Relaxed structures: Mg2Ge

In Mg2Ge, a fraction x of the Ge atoms was replaced by Si. Every composition used one cell of 12 atoms with 4 of these sites, and the atoms and the lattice relaxed.

Mg8SiGe3 (Pm-3m), relaxed in WC (SIESTA):
{"group": "Pm-3m", "cell": {"a": 6.382}, "sites": [["Ge", "3c", 0, 0.5, 0.5], ["Mg", "8g", 0.2496, 0.2496, 0.2496], ["Si", "1a", 0, 0, 0]]}

Mg4SiGe (P4/mmm), relaxed in WC (SIESTA):
{"group": "P4/mmm", "cell": {"a": 4.507, "c": 6.374}, "sites": [["Ge", "1d", 0.5, 0.5, 0.5], ["Mg", "4i", 0, 0.5, 0.2491], ["Si", "1a", 0, 0, 0]]}

Mg8Si3Ge (Pm-3m), relaxed in WC (SIESTA):
{"group": "Pm-3m", "cell": {"a": 6.366}, "sites": [["Ge", "1b", 0.5, 0.5, 0.5], ["Mg", "8g", 0.2496, 0.2496, 0.2496], ["Si", "3d", 0, 0, 0.5]]}
